Relaxed structures: NaTePO5

In NaTePO5, one O atom in 20 (site 5 of 5) was replaced by N, F or S. All runs used one cell of 32 atoms, in which the atoms and the lattice relaxed.

NaTePO5 (P-1), relaxed in HSE06:
{"group": "P-1", "cell": {"a": 5.796, "b": 6.564, "c": 7.001, "alpha": 101.78, "beta": 108.95, "gamma": 109.92}, "sites": [["Na", "2i", 0.1682, 0.3726, 0.1348], ["O", "2i", 0.0189, 0.646, 0.2303], ["O", "2i", 0.042, 0.2227, 0.4315], ["O", "2i", 0.2638, 0.9251, 0.971], ["O", "2i", 0.3795, 0.6108, 0.712], ["O", "2i", 0.3817, 0.2672, 0.7903], ["P", "2i", 0.184, 0.3625, 0.6801], ["Te", "2i", 0.38, 0.9396, 0.7479]]}

NaTePO5 (P-1), relaxed in PBEsol:
{"group": "P-1", "cell": {"a": 5.693, "b": 6.554, "c": 6.85, "alpha": 102.8, "beta": 107.03, "gamma": 109.65}, "sites": [["Na", "2i", 0.1736, 0.3617, 0.1257], ["O", "2i", 0.0392, 0.6463, 0.2425], ["O", "2i", 0.0528, 0.2118, 0.4227], ["O", "2i", 0.2613, 0.9302, 0.9807], ["O", "2i", 0.3753, 0.6101, 0.7006], ["O", "2i", 0.3803, 0.276, 0.8005], ["P", "2i", 0.179, 0.3622, 0.6734], ["Te", "2i", 0.3774, 0.9431, 0.7446]]}

NaTePO5 (P-1), relaxed in r2SCAN:
{"group": "P-1", "cell": {"a": 5.645, "b": 6.53, "c": 6.837, "alpha": 103.02, "beta": 106.77, "gamma": 109.47}, "sites": [["Na", "2i", 0.1738, 0.3582, 0.1232], ["O", "2i", 0.0387, 0.6425, 0.2395], ["O", "2i", 0.0508, 0.2125, 0.4255], ["O", "2i", 0.2613, 0.9316, 0.9791], ["O", "2i", 0.3744, 0.6101, 0.7016], ["O", "2i", 0.3777, 0.2753, 0.8013], ["P", "2i", 0.1783, 0.3632, 0.675], ["Te", "2i", 0.3804, 0.9443, 0.7448]]}

NaTePO5 (P-1), relaxed in r2SCAN0:
{"group": "P-1", "cell": {"a": 5.626, "b": 6.481, "c": 6.842, "alpha": 102.77, "beta": 107.36, "gamma": 109.55}, "sites": [["Na", "2i", 0.1721, 0.359, 0.124], ["O", "2i", 0.0375, 0.6428, 0.2369], ["O", "2i", 0.0453, 0.2146, 0.4287], ["O", "2i", 0.2628, 0.9302, 0.9756], ["O", "2i", 0.3734, 0.6112, 0.7061], ["O", "2i", 0.375, 0.2721, 0.8003], ["P", "2i", 0.1773, 0.3632, 0.6775], ["Te", "2i", 0.3831, 0.9447, 0.7462]]}

N substituting for O (site 5 of 5) in NaTePO5 (P-1), 1 in 20, spin-polarized, relaxed in HSE06:
32
Lattice="-3.5304 -6.2381 0.1399 3.7385 -2.3122 6.0709 -4.3202 3.8372 6.3351" pbc="T T T"
O -2.077 -2.172 1.393
O -1.415 -4.469 1.853
P -0.926 -3.008 2.029
O -1.136 0.357 2.717
O -0.919 -2.714 3.567
P -1.137 0.678 4.236
O -4.17 -4.103 4.526
Te 0.781 -2.072 4.607
O -0.227 -5.823 4.772
Te -5.01 -2.15 4.803
O -2.433 0.387 4.916
N 0.063 -0.206 4.958
Na -1.892 -4.349 5.441
Na -4.183 1.864 5.501
O -0.289 -2.769 6.04
O -6.086 -2.795 6.226
O 1.987 -1.952 6.303
O -3.819 -1.961 6.505
Na 0.047 -6.552 7.03
Na -2.243 -0.346 7.188
O -4.098 -4.51 7.643
O -1.622 -5.086 7.693
Te 0.87 -2.569 7.703
O -3.918 1.121 7.747
Te -4.902 -2.595 7.927
O 0.061 -0.583 7.953
P -2.965 -5.365 8.283
O -3.193 -2.016 8.974
O -2.972 -5.087 9.826
P -3.203 -1.711 10.515
O -2.684 -0.273 10.688
O -2.084 -2.579 11.172

N substituting for O (site 5 of 5) in NaTePO5 (P-1), 1 in 20, spin-polarized, relaxed in PBEsol:
32
Lattice="-3.4894 -6.2067 0.0736 3.8039 -2.2973 6.0481 -4.1838 3.8338 6.1905" pbc="T T T"
O -1.999 -2.195 1.276
O -1.366 -4.478 1.857
P -0.873 -3.004 2.016
O -1.006 0.326 2.597
O -0.963 -2.663 3.555
P -1.048 0.681 4.126
O -4.042 -4.047 4.333
O -0.181 -5.762 4.641
Te -4.883 -2.11 4.638
Te 0.768 -2.011 4.585
O -2.408 0.434 4.738
N 0.107 -0.173 4.923
Na -1.85 -4.335 5.369
Na -4.113 1.915 5.399
O -0.26 -2.773 6.045
O -5.958 -2.749 6.102
O 2.065 -1.93 6.202
O -3.631 -1.948 6.299
Na 0.23 -6.569 6.879
Na -2.044 -0.362 7
O -3.891 -4.52 7.413
O -1.409 -5.108 7.619
Te 0.984 -2.581 7.663
O -3.689 1.116 7.652
Te -4.7 -2.59 7.766
O 0.171 -0.613 7.946
P -2.79 -5.352 8.163
O -2.917 -2.007 8.744
O -2.866 -5 9.699
P -2.99 -1.649 10.285
O -2.476 -0.189 10.434
O -1.88 -2.478 11.031

N substituting for O (site 5 of 5) in NaTePO5 (P-1), 1 in 20, spin-polarized, relaxed in r2SCAN:
32
Lattice="-3.4487 -6.2105 0.0688 3.7673 -2.2983 6.0572 -4.1252 3.8354 6.1883" pbc="T T T"
O -1.962 -2.19 1.27
O -1.341 -4.473 1.858
P -0.85 -3.007 2.007
O -0.998 0.333 2.62
O -0.914 -2.654 3.535
P -1.044 0.696 4.133
O -3.999 -4.049 4.328
Te -4.815 -2.096 4.64
Te 0.83 -2.015 4.552
O -0.215 -5.757 4.661
O -2.373 0.43 4.773
N 0.105 -0.171 4.939
Na -1.832 -4.279 5.391
Na -4.073 1.92 5.413
O -0.227 -2.735 6.007
O -5.886 -2.751 6.085
O 2.083 -1.953 6.213
O -3.583 -1.963 6.316
Na 0.246 -6.574 6.88
Na -2.007 -0.387 7.014
O -3.835 -4.513 7.414
O -1.371 -5.099 7.601
Te 0.981 -2.586 7.642
O -3.619 1.101 7.627
Te -4.661 -2.607 7.762
O 0.197 -0.6 7.934
P -2.738 -5.349 8.153
O -2.895 -2.039 8.774
O -2.805 -5.005 9.683
P -2.97 -1.667 10.303
O -2.45 -0.222 10.441
O -1.887 -2.513 11.06

N substituting for O (site 5 of 5) in NaTePO5 (P-1), 1 in 20, spin-polarized, relaxed in r2SCAN0:
32
Lattice="-3.4289 -6.165 0.1023 3.71 -2.2942 6.0264 -4.1593 3.8068 6.2096" pbc="T T T"
O -1.961 -2.156 1.3
O -1.332 -4.437 1.846
P -0.849 -2.981 1.999
O -1.053 0.338 2.652
O -0.875 -2.643 3.516
P -1.087 0.686 4.155
O -4.033 -4.025 4.391
Te 0.843 -2.024 4.537
O -0.254 -5.737 4.682
Te -4.824 -2.081 4.685
O -2.39 0.398 4.808
N 0.084 -0.18 4.93
Na -1.84 -4.238 5.397
Na -4.079 1.883 5.423
O -0.23 -2.713 5.964
O -5.889 -2.747 6.1
O 2.033 -1.951 6.219
O -3.64 -1.949 6.369
Na 0.181 -6.516 6.898
Na -2.072 -0.386 7.042
O -3.875 -4.465 7.453
O -1.426 -5.041 7.594
Te 0.921 -2.572 7.614
O -3.67 1.097 7.622
Te -4.72 -2.595 7.783
O 0.159 -0.594 7.881
P -2.776 -5.306 8.153
O -2.999 -2.035 8.82
O -2.821 -4.991 9.677
P -3.055 -1.684 10.34
O -2.538 -0.252 10.492
O -1.984 -2.542 11.071

F substituting for O (site 5 of 5) in NaTePO5 (P-1), 1 in 20, spin-polarized, relaxed in HSE06:
32
Lattice="-3.8389 -6.6684 0.0363 3.813 -2.2262 5.9865 -4 3.8176 6.0437" pbc="T T T"
O -2.282 -2.329 1.462
O -1.652 -4.666 1.652
P -1.124 -3.239 1.984
O -0.436 0.334 2.664
O -1.025 -3.109 3.527
P -0.781 0.818 4.03
O -4.186 -4.39 4.306
Te -5.08 -2.516 4.432
Te 0.898 -2.458 4.451
O -0.416 -5.89 4.647
O -2.122 0.474 4.586
F 0.279 0.097 4.992
Na -3.87 1.961 5.328
Na -1.969 -4.359 5.432
O -6.113 -3.043 5.948
O 2.175 -2.262 5.859
O -0.247 -2.736 6.001
O -3.799 -2.27 6.077
Na -0.162 -7.152 6.712
Na -2.139 -0.595 6.735
O -4.105 -4.75 7.333
O -1.754 -5.654 7.397
O -3.807 0.881 7.379
Te -4.871 -2.787 7.567
Te 0.908 -2.605 7.629
O 0.046 -0.482 7.805
P -3.125 -5.766 7.985
O -3.086 -2.147 8.541
O -3.044 -5.431 9.531
P -3.076 -1.915 10.076
O -2.452 -0.46 10.267
O -1.998 -2.788 10.729

F substituting for O (site 5 of 5) in NaTePO5 (P-1), 1 in 20, spin-polarized, relaxed in PBEsol:
32
Lattice="-3.7918 -6.652 0.001 3.8213 -2.2205 5.9533 -3.8989 3.811 5.9417" pbc="T T T"
O -2.218 -2.343 1.334
O -1.628 -4.679 1.686
P -1.092 -3.234 1.977
O -0.378 0.253 2.58
O -1.073 -3.023 3.524
P -0.74 0.81 3.934
O -4.067 -4.377 4.13
Te -4.993 -2.486 4.326
Te 0.91 -2.395 4.381
O -0.426 -5.847 4.536
O -2.102 0.49 4.481
F 0.313 0.094 4.949
Na -3.832 1.949 5.268
Na -1.935 -4.308 5.392
O 2.215 -2.196 5.807
O -6.023 -3.05 5.868
O -3.669 -2.268 5.942
O -0.227 -2.72 5.988
Na -0.037 -7.126 6.598
Na -2.007 -0.639 6.622
O -3.985 -4.781 7.14
O -3.626 0.845 7.326
O -1.608 -5.649 7.358
Te -4.737 -2.811 7.466
Te 0.994 -2.585 7.573
O 0.119 -0.51 7.759
P -3.013 -5.758 7.89
O -2.88 -2.204 8.388
O -3.018 -5.366 9.432
P -2.945 -1.891 9.921
O -2.311 -0.432 10.087
O -1.891 -2.749 10.673

F substituting for O (site 5 of 5) in NaTePO5 (P-1), 1 in 20, spin-polarized, relaxed in r2SCAN:
32
Lattice="-3.7233 -6.5832 -0.0196 3.8066 -2.2102 5.962 -3.8897 3.8249 5.9659" pbc="T T T"
O -2.198 -2.328 1.319
O -1.578 -4.647 1.677
P -1.062 -3.202 1.955
O -0.34 0.28 2.628
O -1.03 -2.981 3.491
P -0.728 0.829 3.965
O -4.015 -4.287 4.145
Te -4.919 -2.41 4.341
Te 0.95 -2.361 4.385
O -2.084 0.504 4.501
O -0.401 -5.788 4.552
F 0.311 0.138 4.997
Na -3.818 1.959 5.249
Na -1.909 -4.257 5.389
O 2.232 -2.19 5.806
O -5.954 -2.986 5.858
O -0.203 -2.672 5.951
O -3.631 -2.203 5.973
Na 0.015 -7.071 6.604
Na -1.989 -0.589 6.633
O -3.896 -4.695 7.138
O -1.554 -5.599 7.345
O -3.606 0.896 7.311
Te -4.705 -2.762 7.475
Te 0.965 -2.586 7.575
O 0.102 -0.488 7.786
P -2.947 -5.684 7.887
O -2.871 -2.147 8.427
O -2.936 -5.285 9.419
P -2.925 -1.831 9.951
O -2.3 -0.373 10.1
O -1.876 -2.681 10.699

F substituting for O (site 5 of 5) in NaTePO5 (P-1), 1 in 20, spin-polarized, relaxed in r2SCAN0:
32
Lattice="-3.7036 -6.5331 -0.0042 3.769 -2.197 5.9289 -3.9003 3.8002 5.9636" pbc="T T T"
O -2.196 -2.302 1.348
O -1.556 -4.613 1.659
P -1.056 -3.178 1.942
O -0.344 0.303 2.645
O -0.992 -2.978 3.47
P -0.739 0.826 3.973
O -4.036 -4.245 4.185
Te -4.906 -2.386 4.356
Te 0.934 -2.356 4.374
O -0.42 -5.751 4.55
O -2.089 0.491 4.492
F 0.281 0.14 4.992
Na -3.806 1.949 5.239
Na -1.91 -4.233 5.378
O -5.935 -2.959 5.848
O 2.196 -2.204 5.783
O -0.209 -2.646 5.905
O -3.659 -2.176 5.986
Na -0.022 -7.036 6.591
Na -2.022 -0.575 6.627
O -3.881 -4.629 7.137
O -1.573 -5.562 7.321
O -3.631 0.908 7.284
Te -4.721 -2.742 7.463
Te 0.918 -2.58 7.538
O 0.072 -0.472 7.748
P -2.954 -5.636 7.866
O -2.931 -2.123 8.427
O -2.922 -5.245 9.388
P -2.967 -1.822 9.94
O -2.355 -0.371 10.088
O -1.929 -2.675 10.668

S substituting for O (site 5 of 5) in NaTePO5 (P-1), 1 in 20, relaxed in HSE06:
32
Lattice="-3.733 -6.5747 0.1167 3.9011 -2.3809 6.1285 -4.1384 3.8264 6.1243" pbc="T T T"
O -2.073 -2.27 1.465
O -1.481 -4.629 1.833
P -0.945 -3.196 2.028
O -1.066 0.303 2.52
O -0.855 -2.938 3.58
P -1.15 0.723 4.02
O -4.43 -4.379 4.229
Te 0.956 -2.48 4.511
Te -5.132 -2.443 4.616
O -2.48 0.402 4.616
O -0.271 -5.953 4.823
S 0.391 -0.109 5.037
Na -4.041 1.928 5.402
Na -1.847 -4.377 5.511
O -0.094 -3.013 6.019
O -6.075 -3.068 6.136
O 2.199 -2.201 6.203
O -3.727 -2.324 6.316
Na -2.084 -0.554 6.878
Na 0.039 -6.934 6.991
O -3.759 0.898 7.512
O -4.107 -4.833 7.637
O -1.631 -5.423 7.679
Te 1.105 -2.711 7.668
Te -4.788 -2.844 7.777
O 0.284 -0.607 8.01
P -2.979 -5.719 8.259
O -3.04 -2.311 8.828
O -2.965 -5.384 9.811
P -3.043 -2.017 10.366
O -2.38 -0.627 10.545
O -2.056 -2.975 11.086

S substituting for O (site 5 of 5) in NaTePO5 (P-1), 1 in 20, relaxed in PBEsol:
32
Lattice="-3.7623 -6.6623 0.0788 3.9309 -2.3764 6.0682 -3.9705 3.8012 5.9302" pbc="T T T"
O -2.05 -2.328 1.34
O -1.519 -4.691 1.843
P -0.966 -3.245 2.01
O -0.925 0.31 2.382
O -0.949 -2.917 3.563
P -1.014 0.72 3.899
O -4.311 -4.459 4.084
Te 0.96 -2.505 4.395
Te -5.062 -2.531 4.452
O -2.36 0.387 4.483
O -0.304 -5.912 4.661
S 0.549 -0.102 4.906
Na -3.926 1.923 5.295
Na -1.857 -4.357 5.432
O -6.004 -3.149 6.013
O -0.088 -2.99 5.964
O 2.277 -2.231 6.039
O -3.614 -2.416 6.083
Na -1.929 -0.687 6.691
Na 0.113 -7.046 6.808
O -4.032 -4.955 7.419
O -3.56 0.779 7.366
O -1.539 -5.55 7.535
Te -4.66 -2.916 7.607
Te 1.19 -2.704 7.559
O 0.36 -0.649 7.865
P -2.912 -5.835 8.087
O -2.794 -2.436 8.552
O -2.936 -5.502 9.648
P -2.862 -2.066 10.088
O -2.147 -0.693 10.249
O -1.96 -3.044 10.92

S substituting for O (site 5 of 5) in NaTePO5 (P-1), 1 in 20, relaxed in r2SCAN:
32
Lattice="-3.6007 -6.4851 0.0439 3.9183 -2.3692 6.1082 -4.0366 3.8663 6.0504" pbc="T T T"
O -1.975 -2.266 1.346
O -1.401 -4.606 1.824
P -0.866 -3.167 1.997
O -0.977 0.324 2.47
O -0.827 -2.851 3.542
P -1.106 0.764 3.964
O -4.235 -4.247 4.102
Te 1.035 -2.402 4.447
Te -4.948 -2.31 4.519
O -2.455 0.458 4.529
O -0.209 -5.853 4.708
S 0.391 -0.077 5.045
Na -3.978 1.982 5.347
Na -1.783 -4.257 5.404
O -5.901 -2.972 6.038
O -0.011 -2.985 5.964
O 2.285 -2.153 6.136
O -3.546 -2.234 6.199
Na -1.921 -0.525 6.841
Na 0.227 -6.832 6.885
O -3.555 0.95 7.444
O -3.916 -4.76 7.492
O -1.428 -5.313 7.578
Te 1.18 -2.697 7.606
Te -4.616 -2.778 7.674
O 0.362 -0.602 7.986
P -2.778 -5.617 8.154
O -2.808 -2.262 8.691
O -2.795 -5.255 9.701
P -2.859 -1.906 10.219
O -2.187 -0.512 10.365
O -1.904 -2.845 11.023

S substituting for O (site 5 of 5) in NaTePO5 (P-1), 1 in 20, relaxed in r2SCAN0:
32
Lattice="-3.5658 -6.4047 0.0666 3.871 -2.3555 6.0837 -4.0741 3.8421 6.0808" pbc="T T T"
O -1.957 -2.219 1.375
O -1.37 -4.552 1.805
P -0.846 -3.124 1.99
O -1.03 0.31 2.505
O -0.782 -2.833 3.524
P -1.156 0.752 3.985
O -4.265 -4.187 4.143
Te 1.027 -2.374 4.46
O -2.496 0.448 4.545
Te -4.937 -2.259 4.558
O -0.221 -5.822 4.729
S 0.323 -0.085 5.069
Na -1.776 -4.227 5.403
Na -3.993 1.966 5.353
O -0.015 -2.972 5.94
O -5.887 -2.925 6.048
O 2.223 -2.127 6.156
O -3.584 -2.185 6.251
Na 0.185 -6.754 6.9
Na -1.973 -0.493 6.86
O -3.912 -4.673 7.515
O -3.594 0.981 7.452
O -1.445 -5.225 7.586
Te 1.126 -2.689 7.595
Te -4.651 -2.741 7.692
O 0.338 -0.587 7.976
P -2.783 -5.531 8.163
O -2.897 -2.212 8.736
O -2.79 -5.17 9.697
P -2.926 -1.881 10.256
O -2.278 -0.488 10.409
O -1.958 -2.812 11.023
